Relaxed structures: Cu2SiS3

Films of Cu2SiS3 with (010) faces were cut to different thicknesses. Each has the bulk's composition, and bare surfaces. The in-plane lattice was held at the bulk's, and all atoms relaxed.

Cu2SiS3 (Cc), relaxed in PBEsol (VASP):
{"group": "Cc", "cell": {"a": 6.268, "b": 11.015, "c": 6.266, "beta": 108.57}, "sites": [["Cu", "4a", 0.4977, 0.2437, 0.0015], ["Cu", "4a", 0.4992, 0.4134, 0.5004], ["S", "4a", 0.1136, 0.4234, 0.3561], ["S", "4a", 0.1166, 0.259, 0.8798], ["S", "4a", 0.1223, 0.085, 0.3812], ["Si", "4a", 0.4764, 0.0854, 0.4786]]}

The (010) surface of Cu2SiS3 (Cc), 5.5 Å film, relaxed in PBEsol (VASP):
12
Lattice="6.2653 -0.0005 0 -1.9956 5.9421 0 0 0 16.8311" pbc="T T F"
S 0.18 2.284 6.324
S 2.201 5.119 6.341
Cu 5.97 0.264 7.229
Si 1.838 3.235 7.19
S 3.33 2.178 8.264
Cu -0.67 2.808 8.403
Cu 1.465 5.779 8.429
S -0.801 5.15 8.567
Si 5.968 0.263 9.641
Cu 1.839 3.235 9.602
S 0.066 2.149 10.49
S 2.315 5.254 10.507

The (010) surface of Cu2SiS3 (Cc), 11.0 Å film, relaxed in PBEsol (VASP):
24
Lattice="6.2653 -0.0005 0 -1.9956 5.9421 0 0 0 22.3526" pbc="T T F"
S 0.147 2.263 6.307
S 2.107 5.139 6.41
Cu 5.891 0.276 7.159
Si 1.754 3.243 7.22
S 3.3 2.26 8.257
Cu -0.711 2.961 8.273
Cu 1.237 5.916 8.359
S -0.935 5.23 8.551
Cu 2.149 2.91 10.071
Si 0.156 0.093 10.269
S 0.012 2.2 10.318
S 2.329 5.23 10.298
S 3.144 2.199 12.034
Si 3.288 0.093 12.083
S -0.804 5.23 12.054
Cu 5.281 2.91 12.281
S 2.198 5.23 13.801
Cu -1.896 5.916 13.994
S 0.168 2.26 14.096
Cu 2.421 2.961 14.079
Si 4.887 3.243 15.133
Cu 2.759 0.276 15.194
S -1.026 5.139 15.942
S 3.279 2.263 16.046

The (010) surface of Cu2SiS3 (Cc), 16.6 Å film, relaxed in PBEsol (VASP):
36
Lattice="6.2653 -0.0005 0 -1.9956 5.9421 0 0 0 27.8742" pbc="T T F"
S 0.148 2.252 6.29
S 2.076 5.153 6.436
Cu 5.875 0.277 7.167
Si 1.737 3.245 7.222
Cu -0.727 2.97 8.238
S 3.285 2.276 8.271
Cu 1.222 5.936 8.394
S -0.95 5.231 8.559
Cu 2.157 2.925 10.102
Si 0.134 0.1 10.272
S 0.016 2.207 10.278
S 2.303 5.247 10.334
Si 3.253 0.121 12.113
S 3.137 2.226 12.07
S -0.834 5.244 12.067
Cu -0.991 2.957 12.153
S 2.156 5.239 13.831
Cu 0.021 0.002 13.91
S 0.021 2.268 14.043
Cu 2.156 2.973 13.964
Cu 1.144 5.928 15.721
S 3.297 2.273 15.807
Si -0.878 3.093 15.761
S -0.993 5.197 15.805
S 0.168 2.276 17.54
Si 2.269 3.071 17.602
S 2.151 5.178 17.596
Cu -1.974 5.896 17.772
S 3.181 2.26 19.315
Cu -0.913 2.965 19.48
S -0.845 5.248 19.603
Cu 1.408 5.94 19.636
Si 5.867 0.274 20.653
Cu 1.744 3.248 20.707
S -0.059 2.182 21.438
S 2.283 5.222 21.584
